CuInHfTiO6 (R3)

CuInHfTiO6 was modelled from CuAlTi2O6 (R3; itself made from NiTiO3 by substitution) by replacing 50% of the Ti by Hf in an ordered pattern, then replacing Al by In.

PBE: plane-wave DFT (VASP), gave the structure
PBE0: hybrid DFT (our DFT code), at the PBE geometry
SevenNet-l3i5: machine-learned potential, relaxed for itself
r2SCAN: meta-GGA DFT (our DFT code), relaxed for itself

Computing times, on virtual CPUs of a shared Intel Xeon (Granite Rapids) server
Method | k-points | One run
PBE (VASP) | 7×7×7 | not given
r2SCAN (our DFT code) | 7×7×7 | 66 s on 1 CPU
PBE0 (our DFT code) | 4×4×4 | 2.9 min on 2 CPUs
SevenNet-l3i5 | n/a | under 1 s on 1 CPU
One run is the wall time to compute the 10-atom cell from scratch, at fixed geometry with those k-points, plus any analysis of its bands, orbitals and charges, which differs between methods.

The crystal is trigonal (R3). Its primitive cell in POSCAR format:
CuInHfTiO6
1.0
-1.5335 2.6561 -4.963
3.067 0 -4.963
-1.5335 -2.6561 -4.963
O In Hf Ti Cu
6 1 1 1 1
Direct
0.7932 0.0329 0.4272
0.0329 0.4272 0.7932
0.4272 0.7932 0.0329
0.2344 0.9318 0.5412
0.9318 0.5412 0.2344
0.5412 0.2344 0.9318
0.6408 0.6408 0.6408
0.8496 0.8496 0.8496
0.1474 0.1474 0.1474
0.4015 0.4015 0.4015

Hf has 6 O at 2.01 to 2.19 Å; Ti has 6 O at 1.94 to 2.09 Å; In has 6 O at 2.14 to 2.31 Å.

Property | PBE | PBE0 | SevenNet-l3i5 | r2SCAN
Band gap (eV) | 1.09 | 3.23 | n/a | 1.31
Formation energy (eV/atom) | −2.323 | n/a | −2.311 | −2.548
Volume per atom (Å³) | 12.13 | n/a | 12.18 | 11.74
Bulk modulus (GPa) | n/a | n/a | 127 | n/a

In PBE the gap is direct; the valence edge is mainly Cu d; the conduction edge is mainly Ti d.

At 0 K, SevenNet-l3i5 finds no imaginary vibration in a supercell of 80 atoms.